Relaxed structures: ScIn2GaO6

In ScIn2GaO6, one Ga atom in 4 was replaced by Si, Ge or Pb. All runs used one cell of 40 atoms, in which the atoms and the lattice relaxed.

Si substituting for Ga in ScIn2GaO6 (R3), 1 in 4, relaxed in PBE:
{"group": "R3", "cell": {"a": 10.747, "c": 14.446}, "sites": [["Ga", "9b", 0.0013, 0.5017, 0.352], ["In", "3a", 0, 0, 0.1332], ["In", "3a", 0, 0, 0.8598], ["In", "9b", 0.0049, 0.5044, 0.8633], ["In", "9b", 0.0049, 0.502, 0.1383], ["O", "9b", 0.009, 0.1925, 0.0818], ["O", "9b", 0.0095, 0.6906, 0.0829], ["O", "9b", 0.0108, 0.159, 0.7466], ["O", "9b", 0.0207, 0.8355, 0.5877], ["O", "9b", 0.0222, 0.3362, 0.5861], ["O", "9b", 0.1387, 0.1342, 0.2593], ["O", "9b", 0.153, 0.0135, 0.4048], ["O", "9b", 0.1608, 0.6838, 0.5884], ["Sc", "3a", 0, 0, 0.6467], ["Sc", "9b", 0.1658, 0.3341, 0.9807], ["Si", "3a", 0, 0, 0.3446]]}

Ge substituting for Ga in ScIn2GaO6 (R3), 1 in 4, relaxed in PBE:
{"group": "R3", "cell": {"a": 10.796, "c": 14.475}, "sites": [["Ga", "9b", 0.0017, 0.5013, 0.3525], ["Ge", "3a", 0, 0, 0.3481], ["In", "3a", 0, 0, 0.1348], ["In", "3a", 0, 0, 0.8589], ["In", "9b", 0.0005, 0.5007, 0.1395], ["In", "9b", 0.0015, 0.5012, 0.8614], ["O", "9b", 0.0082, 0.1899, 0.0809], ["O", "9b", 0.0085, 0.6889, 0.0814], ["O", "9b", 0.0118, 0.1585, 0.7467], ["O", "9b", 0.0218, 0.8364, 0.5874], ["O", "9b", 0.0223, 0.3366, 0.5871], ["O", "9b", 0.1448, 0.1397, 0.2561], ["O", "9b", 0.1628, 0.6847, 0.5877], ["O", "9b", 0.1659, 0.0176, 0.4105], ["Sc", "3a", 0, 0, 0.6459], ["Sc", "9b", 0.0031, 0.501, 0.6464]]}

Pb substituting for Ga in ScIn2GaO6 (R3), 1 in 4, spin-polarized, relaxed in PBE:
{"group": "R3", "cell": {"a": 10.904, "c": 14.568}, "sites": [["Ga", "9b", 0.001, 0.4999, 0.3544], ["In", "3a", 0, 0, 0.1388], ["In", "3a", 0, 0, 0.8578], ["In", "9b", 0.002, 0.4991, 0.8614], ["In", "9b", 0.1685, 0.8279, 0.4764], ["O", "9b", 0.0042, 0.1806, 0.0787], ["O", "9b", 0.0075, 0.6839, 0.077], ["O", "9b", 0.0147, 0.1578, 0.7466], ["O", "9b", 0.0213, 0.838, 0.5842], ["O", "9b", 0.0238, 0.3374, 0.5895], ["O", "9b", 0.1525, 0.4632, 0.0844], ["O", "9b", 0.1607, 0.1488, 0.2467], ["O", "9b", 0.1668, 0.6864, 0.5865], ["Pb", "3a", 0, 0, 0.3632], ["Sc", "3a", 0, 0, 0.6451], ["Sc", "9b", 0.0096, 0.5044, 0.6459]]}
